Relaxed structures: TaAl

One point defect at a time was put into TaAl: Al-on-Ta antisite; N interstitial. The perfect cell has 32 atoms. Its lattice was held, and the atoms relaxed.

A neutral Al-on-Ta antisite in TaAl (P4/mmm), 32-atom cell, relaxed in PBEsol (VASP):
{"group": "I4/mmm", "cell": {"a": 11.224, "c": 8.323}, "sites": [["Al", "2b", 0, 0, 0.5], ["Al", "16k", 0.1251, 0.3749, 0.25], ["Al", "16m", 0.1254, 0.1254, 0.249], ["Ta", "2a", 0, 0, 0], ["Ta", "4c", 0, 0.5, 0], ["Ta", "8h", 0.249, 0.249, 0], ["Ta", "8i", 0, 0.2495, 0], ["Ta", "8j", 0, 0.2442, 0.5]]}

A neutral N interstitial in TaAl (P4/mmm), 32-atom cell, relaxed in PBEsol (VASP):
{"group": "I4mm", "cell": {"a": 11.224, "c": 8.323}, "sites": [["Al", "2a", 0, 0, 0.2333], ["Al", "2a", 0, 0, 0.7659], ["Al", "4b", 0, 0.5, 0.2551], ["Al", "8c", 0.2495, 0.2495, 0.7552], ["Al", "8d", 0, 0.2491, 0.7537], ["Al", "8d", 0, 0.2547, 0.2539], ["N", "2a", 0, 0, 0.4618], ["Ta", "8c", 0.1262, 0.1262, 0.0093], ["Ta", "8c", 0.1291, 0.1291, 0.5059], ["Ta", "16e", 0.1232, 0.3754, 0.0052]]}
